Computed properties of Mg2CdZnO4 (P4/mmm)

The starting structure is that of Mg3ZnO4 (Pm-3m), with 1/3 of the Mg replaced by Cd in one ordered arrangement.

Our DFT code relaxed the cell in PBEsol, with our DFT code's soft PAW datasets, plane waves to 420 eV, Gaussian smearing of 0.1 eV. That geometry also served for the hybrid HSE06 (our DFT code). A copy was also relaxed with PBE+U (VASP; U = 5 eV on Zn d) and the machine-learned potential MACE-MPA-0.

Computing times, on virtual CPUs of a shared Intel Xeon (Granite Rapids) server
Method | k-points | One run
PBEsol (our DFT code) | 9×9×9 | 37 s on 1 CPU
PBE+U (VASP) | 9×9×9 | not given
r2SCAN (VASP) | 9×9×9 | not given
HSE06 (our DFT code) | 5×5×5 | 2.5 min on 1 CPU
MACE-MPA-0 | n/a | under 1 s on 1 CPU
One run is the wall time to compute the 8-atom cell from scratch, at fixed geometry with those k-points, plus any analysis of its bands, orbitals and charges, which differs between methods.

The HSE06 k-mesh misses a band edge, which was reached by a step of 0.34 eV along the PBEsol bands.

Tetragonal, P4/mmm (No. 123), with a = 4.395 Å, c = 4.395 Å
O 2f (0, 1/2, 0), 1d (1/2, 1/2, 1/2), 1b (0, 0, 1/2)
Mg 2e (0, 1/2, 1/2)
Zn 1a (0, 0, 0)
Cd 1c (1/2, 1/2, 0)

Mg has 6 O at 2.20 Å; Zn has 6 O at 2.20 Å; Cd has 6 O at 2.20 Å.

Property | PBEsol | HSE06 | PBE+U | MACE-MPA-0
Band gap (eV) | 0.18 | 1.84 | 0.28 | n/a
Formation energy (eV/atom) | −1.888 | n/a | n/a | −1.959
Volume per atom (Å³) | 10.61 | n/a | 10.93 | 11.03
Bulk modulus (GPa) | 159 | n/a | n/a | 146
Shear modulus (GPa) | 79 | n/a | n/a | 69

At 0 K, PBEsol finds no imaginary vibration at the zone centre, though MACE-MPA-0 finds it unstable, with imaginary vibration in a supercell of 64 atoms (down to 89i cm⁻¹).